Relaxed structures: LuPtBi

The amount of Ni in LuPtBi was varied, by putting it in place of one Pt atom in cells of 24 and 12 atoms. In each cell the atoms and the lattice relaxed.

Ni substituting for Pt in LuPtBi (F-43m), 12.5% Ni, relaxed in PBEsol (VASP):
{"group": "F-43m", "cell": {"a": 13.103}, "sites": [["Bi", "16e", 0.1213, 0.1213, 0.1213], ["Bi", "16e", 0.1249, 0.1249, 0.6249], ["Lu", "16e", 0.1242, 0.1242, 0.8758], ["Lu", "16e", 0.1258, 0.1258, 0.3742], ["Ni", "4a", 0, 0, 0], ["Pt", "4b", 0, 0, 0.5], ["Pt", "24g", 0.0001, 0.25, 0.25]]}

Ni substituting for Pt in LuPtBi (F-43m), 12.5% Ni, relaxed in SCAN (VASP):
{"group": "F-43m", "cell": {"a": 13.069}, "sites": [["Bi", "16e", 0.1217, 0.1217, 0.1217], ["Bi", "16e", 0.1249, 0.1249, 0.6249], ["Lu", "16e", 0.1241, 0.1241, 0.8759], ["Lu", "16e", 0.1256, 0.1256, 0.3744], ["Ni", "4a", 0, 0, 0], ["Pt", "4b", 0, 0, 0.5], ["Pt", "24g", 0.0002, 0.25, 0.75]]}

Ni substituting for Pt in LuPtBi (F-43m), 25% Ni, relaxed in PBEsol (VASP):
{"group": "P-43m", "cell": {"a": 6.522}, "sites": [["Bi", "4e", 0.2419, 0.2419, 0.7581], ["Lu", "4e", 0.2502, 0.2502, 0.2502], ["Ni", "1a", 0, 0, 0], ["Pt", "3c", 0, 0.5, 0.5]]}

Ni substituting for Pt in LuPtBi (F-43m), 25% Ni, relaxed in PBE (GPAW):
{"group": "P-43m", "cell": {"a": 6.617}, "sites": [["Bi", "4e", 0.2418, 0.2418, 0.7582], ["Lu", "4e", 0.2506, 0.2506, 0.2506], ["Ni", "1a", 0, 0, 0], ["Pt", "3c", 0, 0.5, 0.5]]}

Ni substituting for Pt in LuPtBi (F-43m), 25% Ni, relaxed in SCAN (VASP):
{"group": "P-43m", "cell": {"a": 6.51}, "sites": [["Bi", "4e", 0.2426, 0.2426, 0.7574], ["Lu", "4e", 0.2502, 0.2502, 0.2502], ["Ni", "1a", 0, 0, 0], ["Pt", "3c", 0, 0.5, 0.5]]}
